Relaxed structures: LaCoAl4

A uniaxial stress strained LaCoAl4 along [001]. Positive strain is tensile. The atoms and the rest of the lattice relaxed, so that the only stress is the imposed one.

LaCoAl4 (Pmma), relaxed in PBEsol (VASP):
{"group": "Pmma", "cell": {"a": 7.627, "b": 4.027, "c": 6.924}, "sites": [["Al", "2a", 0, 0, 0], ["Al", "2f", 0.25, 0.5, 0.0441], ["Al", "4j", 0.0703, 0.5, 0.7074], ["Co", "2e", 0.25, 0, 0.8159], ["La", "2e", 0.25, 0, 0.3879]]}

LaCoAl4 (Pmma), -0.8% uniaxial strain along [001], relaxed in PBEsol (VASP):
{"group": "Pmma", "cell": {"a": 7.638, "b": 4.034, "c": 6.869}, "sites": [["Al", "2a", 0, 0, 0], ["Al", "2f", 0.25, 0.5, 0.044], ["Al", "4j", 0.07, 0.5, 0.7062], ["Co", "2e", 0.25, 0, 0.8157], ["La", "2e", 0.25, 0, 0.3874]]}

LaCoAl4 (Pmma), -1.6% uniaxial strain along [001], relaxed in PBEsol (VASP):
{"group": "Pmma", "cell": {"a": 7.65, "b": 4.042, "c": 6.813}, "sites": [["Al", "2a", 0, 0, 0], ["Al", "2f", 0.25, 0.5, 0.044], ["Al", "4j", 0.0697, 0.5, 0.7051], ["Co", "2e", 0.25, 0, 0.8156], ["La", "2e", 0.25, 0, 0.3871]]}

LaCoAl4 (Pmma), -2.4% uniaxial strain along [001], relaxed in PBEsol (VASP):
{"group": "Pmma", "cell": {"a": 7.664, "b": 4.049, "c": 6.758}, "sites": [["Al", "2a", 0, 0, 0], ["Al", "2f", 0.25, 0.5, 0.0441], ["Al", "4j", 0.0694, 0.5, 0.7042], ["Co", "2e", 0.25, 0, 0.8156], ["La", "2e", 0.25, 0, 0.3868]]}

LaCoAl4 (Pmma), -2.4% uniaxial strain along [001], other dimensions held, relaxed in PBEsol (VASP):
{"group": "Pmma", "cell": {"a": 7.627, "b": 4.027, "c": 6.758}, "sites": [["Al", "2a", 0, 0, 0], ["Al", "2f", 0.25, 0.5, 0.0441], ["Al", "4j", 0.0692, 0.5, 0.7042], ["Co", "2e", 0.25, 0, 0.8147], ["La", "2e", 0.25, 0, 0.3869]]}
